Relaxed structures: Ge2STe

In Ge2STe, every Ge atom was replaced by Cd, Sn or Pb. Each began in the structure of Ge2STe, and the atoms and the lattice relaxed within its symmetry.

Ge2STe (Pmn21), relaxed in r2SCAN+rVV10 (our DFT code):
{"group": "Pmn2_1", "cell": {"a": 3.88, "b": 11.018, "c": 4.654}, "sites": [["Ge", "2a", 0, 0.1177, 0.3791], ["Ge", "2a", 0, 0.6332, 0.0839], ["S", "2a", 0, 0.9116, 0.5488], ["Te", "2a", 0, 0.3867, 0.9882]]}

Ge2STe (Pmn21), relaxed in rVV10 (our DFT code):
{"group": "Pmn2_1", "cell": {"a": 3.999, "b": 11.194, "c": 4.692}, "sites": [["Ge", "2a", 0, 0.1161, 0.3719], ["Ge", "2a", 0, 0.6373, 0.093], ["S", "2a", 0, 0.9082, 0.5353], ["Te", "2a", 0, 0.3883, 0.9998]]}

Ge2STe (Pmn21), relaxed in LDA (SIESTA):
{"group": "Pmn2_1", "cell": {"a": 3.929, "b": 10.667, "c": 4.39}, "sites": [["Ge", "2a", 0, 0.123, 0.3776], ["Ge", "2a", 0, 0.6527, 0.0894], ["S", "2a", 0, 0.9019, 0.5202], ["Te", "2a", 0, 0.3902, 0.0128]]}

Cd2STe (Pmn21), relaxed in r2SCAN+rVV10 (our DFT code):
{"group": "Pmn2_1", "cell": {"a": 4.374, "b": 8.786, "c": 6.118}, "sites": [["Cd", "2a", 0, 0.1066, 0.0959], ["Cd", "2a", 0, 0.6456, 0.1566], ["S", "2a", 0, 0.8903, 0.3756], ["Te", "2a", 0, 0.3635, 0.3719]]}

Cd2STe (Pmn21), relaxed in rVV10 (our DFT code):
{"group": "Pmn2_1", "cell": {"a": 4.437, "b": 8.92, "c": 6.221}, "sites": [["Cd", "2a", 0, 0.1071, 0.0973], ["Cd", "2a", 0, 0.6466, 0.1554], ["S", "2a", 0, 0.8904, 0.3758], ["Te", "2a", 0, 0.3643, 0.3716]]}

Sn2STe (Pmn21), relaxed in r2SCAN+rVV10 (our DFT code):
{"group": "Pmn2_1", "cell": {"a": 4.181, "b": 11.591, "c": 4.713}, "sites": [["S", "2a", 0, 0.9059, 0.5165], ["Sn", "2a", 0, 0.1224, 0.3683], ["Sn", "2a", 0, 0.6468, 0.0947], ["Te", "2a", 0, 0.3914, 0.0205]]}

Sn2STe (Pmn21), relaxed in rVV10 (our DFT code):
{"group": "Pmn2_1", "cell": {"a": 4.286, "b": 11.841, "c": 4.755}, "sites": [["S", "2a", 0, 0.9028, 0.5003], ["Sn", "2a", 0, 0.1201, 0.3591], ["Sn", "2a", 0, 0.6487, 0.1074], ["Te", "2a", 0, 0.3928, 0.0333]]}

Pb2STe (Pmn21), relaxed in r2SCAN+rVV10 (our DFT code):
{"group": "Pmn2_1", "cell": {"a": 4.398, "b": 12.412, "c": 4.523}, "sites": [["Pb", "2a", 0, 0.1157, 0.1966], ["Pb", "2a", 0, 0.6411, 0.2524], ["S", "2a", 0, 0.8793, 0.288], ["Te", "2a", 0, 0.3746, 0.263]]}

Pb2STe (Pmn21), relaxed in rVV10 (our DFT code):
{"group": "Pmn2_1", "cell": {"a": 4.472, "b": 12.601, "c": 4.584}, "sites": [["Pb", "2a", 0, 0.1152, 0.1978], ["Pb", "2a", 0, 0.6416, 0.2515], ["S", "2a", 0, 0.8801, 0.2866], ["Te", "2a", 0, 0.3746, 0.264]]}

Pb2STe (Pmn21), relaxed in LDA (SIESTA):
{"group": "Pmn2_1", "cell": {"a": 4.364, "b": 12.294, "c": 4.41}, "sites": [["Pb", "2a", 0, 0.1162, 0.217], ["Pb", "2a", 0, 0.6423, 0.2502], ["S", "2a", 0, 0.8801, 0.2759], ["Te", "2a", 0, 0.3769, 0.2569]]}

Sn2STe (Pmn21), held on the lattice of Ge2STe, relaxed in r2SCAN+rVV10 (our DFT code):
{"group": "Pmn2_1", "cell": {"a": 3.878, "b": 11.076, "c": 4.653}, "sites": [["S", "2a", 0, 0.9005, 0.4931], ["Sn", "2a", 0, 0.1279, 0.3649], ["Sn", "2a", 0, 0.6585, 0.1028], ["Te", "2a", 0, 0.3912, 0.0392]]}

Sn2STe (Pmn21), held on the lattice of Ge2STe, relaxed in rVV10 (our DFT code):
{"group": "Pmn2_1", "cell": {"a": 4.001, "b": 11.256, "c": 4.687}, "sites": [["S", "2a", 0, 0.8975, 0.4856], ["Sn", "2a", 0, 0.1257, 0.3625], ["Sn", "2a", 0, 0.6602, 0.109], ["Te", "2a", 0, 0.3929, 0.0429]]}
